Relaxed structures: PdCd

Films of PdCd with (110) faces were cut to different thicknesses. Each has the bulk's composition, and bare surfaces. The in-plane lattice was held at the bulk's, and all atoms relaxed.

The (110) surface of PdCd (P4/mmm), 4.2 Å film, relaxed in r2SCAN (VASP):
4
Lattice="3.6882 0 0 0 4.2963 0 0 0 15.1232" pbc="T T F"
Cd 1.844 0 6.316
Pd 0 2.148 6.699
Pd 0 0 8.425
Cd 1.844 2.148 8.807

The (110) surface of PdCd (P4/mmm), 4.2 Å film, relaxed in PBEsol (VASP):
4
Lattice="3.6731 0 0 0 4.2463 0 0 0 15.1232" pbc="T T F"
Cd 1.837 0 6.333
Pd 0 2.123 6.706
Pd 0 0 8.417
Cd 1.837 2.123 8.79

The (110) surface of PdCd (P4/mmm), 6.4 Å film, relaxed in r2SCAN (VASP):
6
Lattice="3.6882 0 0 0 4.2963 0 0 0 17.2463" pbc="T T F"
Cd 1.844 0 6.353
Pd 0 2.148 6.62
Pd 0 0 8.623
Cd 1.844 2.148 8.623
Pd 0 2.148 10.626
Cd 1.844 0 10.894

The (110) surface of PdCd (P4/mmm), 6.4 Å film, relaxed in PBEsol (VASP):
6
Lattice="3.6731 0 0 0 4.2463 0 0 0 17.2463" pbc="T T F"
Cd 1.837 0 6.381
Pd 0 2.123 6.644
Pd 0 0 8.623
Cd 1.837 2.123 8.623
Pd 0 2.123 10.602
Cd 1.837 0 10.865

The (110) surface of PdCd (P4/mmm), 8.5 Å film, relaxed in r2SCAN (VASP):
8
Lattice="3.6882 0 0 0 4.2963 0 0 0 19.3695" pbc="T T F"
Cd 1.844 0 6.331
Pd 0 2.148 6.607
Pd 0 0 8.577
Cd 1.844 2.148 8.641
Cd 1.844 0 10.729
Pd 0 2.148 10.793
Pd 0 0 12.763
Cd 1.844 2.148 13.039

The (110) surface of PdCd (P4/mmm), 8.5 Å film, relaxed in PBEsol (VASP):
8
Lattice="3.6731 0 0 0 4.2463 0 0 0 19.3695" pbc="T T F"
Cd 1.837 0 6.377
Pd 0 2.123 6.644
Pd 0 0 8.591
Cd 1.837 2.123 8.653
Cd 1.837 0 10.716
Pd 0 2.123 10.778
Pd 0 0 12.725
Cd 1.837 2.123 12.992

The (110) surface of PdCd (P4/mmm), 10.6 Å film, relaxed in r2SCAN (VASP):
10
Lattice="3.6882 0 0 0 4.2963 0 0 0 21.4926" pbc="T T F"
Cd 1.844 0 6.33
Pd 0 2.148 6.604
Pd 0 0 8.563
Cd 1.844 2.148 8.626
Cd 1.844 0 10.746
Pd 0 2.148 10.746
Pd 0 0 12.929
Cd 1.844 2.148 12.867
Pd 0 2.148 14.889
Cd 1.844 0 15.163

The (110) surface of PdCd (P4/mmm), 10.6 Å film, relaxed in PBEsol (VASP):
10
Lattice="3.6731 0 0 0 4.2463 0 0 0 21.4926" pbc="T T F"
Cd 1.837 0 6.384
Pd 0 2.123 6.653
Pd 0 0 8.589
Cd 1.837 2.123 8.652
Cd 1.837 0 10.746
Pd 0 2.123 10.746
Cd 1.837 2.123 12.841
Pd 0 0 12.903
Pd 0 2.123 14.84
Cd 1.837 0 15.108
